Orthorhombic CoIr2Ni3GeSi5 from first principles

This crystal was built from Co3Ni3GeSi5 (Pmm2; itself made from NiSi by substitution) by replacing 66.7% of the Co by Ir in an ordered pattern.

Method
VASP relaxed the cell in r2SCAN, with PBE PAW potentials (Si, Co, Ni, Ge_d, Ir), a 500 eV cutoff, Gaussian smearing of 0.1 eV. A copy was also relaxed with PBEsol (VASP) and the machine-learned potential MACE-MPA-0.

Computing times, on virtual CPUs of a shared Intel Xeon server
Method | k-points | One run
r2SCAN (VASP) | 11×9×2 | not given
PBEsol (VASP) | 11×9×2 | not given
SCAN+rVV10 (VASP) | 11×9×2 | not given
MACE-MPA-0 | n/a | under 1 s on 1 CPU
PBEsol+DMFT (w2dynamics) | 12×10×2 | 12 min on 16 CPUs
One run is the wall time to compute the 12-atom cell from scratch, at fixed geometry with those k-points, plus any analysis of its bands, orbitals and charges, which differs between methods. DMFT's k-points and times are for primitive cells, which can have fewer atoms, and one run covers its bands and all the iterations of its loop.

r2SCAN tends to overstate a metal's moments. Optical values are for the mean permittivity over polarisations, from direct transitions, broadened by 0.1 eV or more, and lack excitons, local fields and phonons. They have a k-mesh of their own (16×12×4), which can leave them a few per cent off. Free electrons have Gaussian fillings of 0.2 eV here, and an assumed damping of 0.1 eV. In tests on known metals, the reflectance of orange or red light was typically 5 points off, but up to 30 in coloured ones such as copper and gold. The spins were started parallel, and another order may lie lower.

Structure
data_CoIr2Ni3GeSi5
_symmetry_space_group_name_H-M 'Pmm2'
_symmetry_Int_Tables_number 25
_cell_length_a 2.909
_cell_length_b 3.468
_cell_length_c 14.665
_cell_angle_alpha 90
_cell_angle_beta 90
_cell_angle_gamma 90
loop_
_atom_site_label
_atom_site_fract_x
_atom_site_fract_y
_atom_site_fract_z
Si1 0 0 0.0531
Si2 0 0 0.398
Si3 0.5 0.5 0.6124
Si4 0 0 0.714
Si5 0.5 0.5 0.9488
Ir1 0 0 0.2228
Co1 0.5 0.5 0.1026
Ir2 0 0 0.8823
Ni1 0 0 0.5542
Ni2 0.5 0.5 0.4546
Ni3 0.5 0.5 0.767
Ge1 0.5 0.5 0.2903

Properties
Method | Formation energy (eV/atom) | Spin moment per atom (μB) | Volume per atom (Å³) | Reflectance at 589 nm (%)
r2SCAN | −0.360 | 0.05 | 12.33 | 46.7
PBEsol | −0.478 | 0.04 | 12.26 | 47.6
MACE-MPA-0 | −0.393 | n/a | 12.55 | n/a

It has no band gap in r2SCAN, and the states at the Fermi level are mainly Ir d, Ni d and Co d. Dynamical mean-field theory (PBEsol+DMFT in w2dynamics; U = 7.3 eV and J = 0.88 eV on Co d; U = 8.5 eV and J = 0.93 eV on Ni d) describes the paramagnet at 600 K. Such results depend on U and J. The paramagnet is a metal whose quasiparticles are damped, so its mass enhancement is rough. It has a mass enhancement of 1.5 and no large unscreened d moment.

Stability
At 0 K, MACE-MPA-0 finds it unstable, with imaginary vibration in a supercell of 48 atoms (down to 25i cm⁻¹). Its r2SCAN energy of mixing from Co3Ni3GeSi5 and Ir3Ni3GeSi5 in the Pmm2 structure is +9 meV/atom.